Relaxed structures: Ni2AuIn4

In Ni2AuIn4, every Au atom was replaced by Cu, Pd or Ag. Each began in the structure of Ni2AuIn4, and the atoms and the lattice relaxed within its symmetry.

Ni2AuIn4 (R-3m), relaxed in vdW-DF3-opt2 (Quantum ESPRESSO):
{"group": "R-3m", "cell": {"a": 4.207, "c": 27.122}, "sites": [["Au", "3a", 0, 0, 0], ["In", "6c", 0, 0, 0.1988], ["In", "6c", 0, 0, 0.3896], ["Ni", "6c", 0, 0, 0.0974]]}

Ni2AuIn4 (R-3m), relaxed in AM05 (VASP):
{"group": "R-3m", "cell": {"a": 4.18, "c": 26.852}, "sites": [["Au", "3a", 0, 0, 0], ["In", "6c", 0, 0, 0.1987], ["In", "6c", 0, 0, 0.3897], ["Ni", "6c", 0, 0, 0.0972]]}

Ni2AuIn4 (R-3m), relaxed in HSE06 (our DFT code):
{"group": "R-3m", "cell": {"a": 4.176, "c": 27.473}, "sites": [["Au", "3a", 0, 0, 0], ["In", "6c", 0, 0, 0.1983], ["In", "6c", 0, 0, 0.3903], ["Ni", "6c", 0, 0, 0.0972]]}

Ni2CuIn4 (R-3m), relaxed in PBEsol (our DFT code):
{"group": "R-3m", "cell": {"a": 4.167, "c": 25.717}, "sites": [["Cu", "3a", 0, 0, 0], ["In", "6c", 0, 0, 0.2009], ["In", "6c", 0, 0, 0.3837], ["Ni", "6c", 0, 0, 0.0944]]}

Ni2CuIn4 (R-3m), relaxed in HSE06 (our DFT code):
{"group": "R-3m", "cell": {"a": 4.243, "c": 25.493}, "sites": [["Cu", "3a", 0, 0, 0], ["In", "6c", 0, 0, 0.2019], ["In", "6c", 0, 0, 0.3853], ["Ni", "6c", 0, 0, 0.0959]]}

Ni2PdIn4 (R-3m), relaxed in PBEsol (our DFT code):
{"group": "R-3m", "cell": {"a": 4.103, "c": 27.168}, "sites": [["In", "6c", 0, 0, 0.199], ["In", "6c", 0, 0, 0.3848], ["Ni", "6c", 0, 0, 0.0964], ["Pd", "3a", 0, 0, 0]]}

Ni2PdIn4 (R-3m), relaxed in HSE06 (our DFT code):
{"group": "R-3m", "cell": {"a": 4.038, "c": 28.667}, "sites": [["In", "6c", 0, 0, 0.1986], ["In", "6c", 0, 0, 0.3845], ["Ni", "6c", 0, 0, 0.0957], ["Pd", "3a", 0, 0, 0]]}

Ni2PdIn4 (R-3m), relaxed in AM05 (SIESTA):
{"group": "R-3m", "cell": {"a": 4.141, "c": 26.852}, "sites": [["In", "6c", 0, 0, 0.1993], ["In", "6c", 0, 0, 0.3853], ["Ni", "6c", 0, 0, 0.0967], ["Pd", "3a", 0, 0, 0]]}

Ni2AgIn4 (R-3m), relaxed in PBEsol (our DFT code):
{"group": "R-3m", "cell": {"a": 4.186, "c": 26.934}, "sites": [["Ag", "3a", 0, 0, 0], ["In", "6c", 0, 0, 0.1988], ["In", "6c", 0, 0, 0.3914], ["Ni", "6c", 0, 0, 0.0978]]}

Ni2AgIn4 (R-3m), relaxed in vdW-DF3-opt2 (Quantum ESPRESSO):
{"group": "R-3m", "cell": {"a": 4.215, "c": 27.212}, "sites": [["Ag", "3a", 0, 0, 0], ["In", "6c", 0, 0, 0.1989], ["In", "6c", 0, 0, 0.3915], ["Ni", "6c", 0, 0, 0.098]]}

Ni2AgIn4 (R-3m), relaxed in AM05 (VASP):
{"group": "R-3m", "cell": {"a": 4.19, "c": 26.935}, "sites": [["Ag", "3a", 0, 0, 0], ["In", "6c", 0, 0, 0.1988], ["In", "6c", 0, 0, 0.3918], ["Ni", "6c", 0, 0, 0.0979]]}

Ni2AgIn4 (R-3m), relaxed in HSE06 (our DFT code):
{"group": "R-3m", "cell": {"a": 4.195, "c": 27.627}, "sites": [["Ag", "3a", 0, 0, 0], ["In", "6c", 0, 0, 0.1981], ["In", "6c", 0, 0, 0.3932], ["Ni", "6c", 0, 0, 0.0982]]}

Ni2CuIn4 (R-3m), held on the lattice of Ni2AuIn4, relaxed in r2SCAN (our DFT code):
{"group": "R-3m", "cell": {"a": 4.202, "c": 27.055}, "sites": [["Cu", "3a", 0, 0, 0], ["In", "6c", 0, 0, 0.2001], ["In", "6c", 0, 0, 0.385], ["Ni", "6c", 0, 0, 0.0932]]}

Ni2CuIn4 (R-3m), held on the lattice of Ni2AuIn4, relaxed in PBEsol (our DFT code):
{"group": "R-3m", "cell": {"a": 4.177, "c": 26.877}, "sites": [["Cu", "3a", 0, 0, 0], ["In", "6c", 0, 0, 0.2003], ["In", "6c", 0, 0, 0.3841], ["Ni", "6c", 0, 0, 0.0933]]}

Ni2CuIn4 (R-3m), held on the lattice of Ni2AuIn4, relaxed in HSE06 (our DFT code):
{"group": "R-3m", "cell": {"a": 4.176, "c": 27.473}, "sites": [["Cu", "3a", 0, 0, 0], ["In", "6c", 0, 0, 0.1999], ["In", "6c", 0, 0, 0.3862], ["Ni", "6c", 0, 0, 0.0941]]}

Ni2CuIn4 (R-3m), held on the lattice of Ni2AuIn4, relaxed in AM05 (SIESTA):
{"group": "R-3m", "cell": {"a": 4.183, "c": 26.912}, "sites": [["Cu", "3a", 0, 0, 0], ["In", "6c", 0, 0, 0.2001], ["In", "6c", 0, 0, 0.3843], ["Ni", "6c", 0, 0, 0.0932]]}
